Triclinic C18H16Cl2N4O2Se2 from first principles

C18H16Cl2N4O2Se2 was derived from C18H16Cl2N4O2S2 (P-1) by replacing S by Se.

How was it computed?
Structure relaxed by HSE06+D3 in the program VASP. Relaxed separately: r2SCAN+D3(BJ) (our DFT code).

Computing times, on virtual CPUs of a shared AMD EPYC server
Method | k-points | One run
HSE06+D3 (VASP) | 3×2×2 | not given
r2SCAN+D3(BJ) (our DFT code) | 4×2×2 | 85 s on 1 CPU
r2SCAN+rVV10 (our DFT code) | 4×2×2 | 30 s on 6 CPUs
MGGAC (VASP) | 4×2×2 | not given
PBE0 (VASP) | 2×1×1 | not given
HSE06+BSE (VASP) | 5×3×3 | not given
One run is the wall time to compute the 44-atom cell from scratch, at fixed geometry with those k-points, plus any analysis of its bands, orbitals and charges, which differs between methods. Semilocal runs correct the energies, forces and stresses of HSE06+D3 (VASP) for a coarse k-mesh, and a single run's time leaves them out. The time of a method with +BSE in its name includes its semilocal bands and screening, but not the run whose gap it borrows.

The formation energy's elemental references include diamond-cubic C. HSE06+D3 (VASP): In tests on layered crystals, this functional mostly had a layer's own lattice within 1%, but put the layers 2 to 3% too far apart. The HSE06+D3 k-mesh is coarse, which can put its gap about 0.05 eV off.

What does the calculation predict?
Method | Band gap (eV) | Formation energy (eV/atom) | Volume per atom (Å³) | Harmonic-mean electron mass (m_e)
HSE06+D3 | 3.03 | n/a | 11.43 | 2.337
r2SCAN+D3(BJ) | 2.14 | −0.173 | 10.94 | 2.132

In HSE06+D3 the gap is indirect; the valence edge is mainly Se p. The machine-learned potential MACE-MPA-0+D3(BJ) has no result, as it relaxes the crystal to another structure. Excitons were added by the Bethe-Salpeter equation (HSE06+BSE, in VASP), on r2SCAN bands moved rigidly to the gap of HSE06+D3. In tests, such excitons' binding energies lay 10 to 90% above those of published calculations. The ions are held still. In a polar crystal their screening weakens the real binding, at times severalfold if it is well under 1 eV. In HSE06+BSE, the lowest direct exciton's binding energy is 1.44 eV. The binding energy counts from the smallest direct gap, and that exciton is dark or weak.

What is known of its stability?
At 0 K, rVV10 in our DFT code finds no imaginary vibration at the zone centre.

Where are the atoms?
Triclinic, P-1 (No. 2), with a = 6.149 Å, b = 8.751 Å, c = 9.381 Å, α = 91.1°, β = 91.3°, γ = 94.4°
H 2i (0.352, 0.991, 0.114), 2i (0.118, 0.247, 0.907), 2i (0.825, 0.181, 0.333), 2i (0.063, 0.630, 0.473), 2i (0.582, 0.218, 0.525), 2i (0.472, 0.031, 0.334), 2i (0.040, 0.574, 0.855), 2i (0.216, 0.451, 0.060)
C 2i (0.010, 0.811, 0.623), 2i (0.053, 0.295, 0.484), 2i (0.267, 0.305, 0.536), 2i (0.417, 0.210, 0.482), 2i (0.354, 0.105, 0.374), 2i (0.139, 0.093, 0.321), 2i (0.058, 0.974, 0.216), 2i (0.191, 0.794, 0.037), 2i (0.040, 0.433, 0.042)
N 2i (0.211, 0.923, 0.124), 2i (0.003, 0.711, 0.035)
O 2i (0.133, 0.080, 0.787)
Se 2i (0.573, 0.251, 0.067)
Cl 2i (0.346, 0.434, 0.670)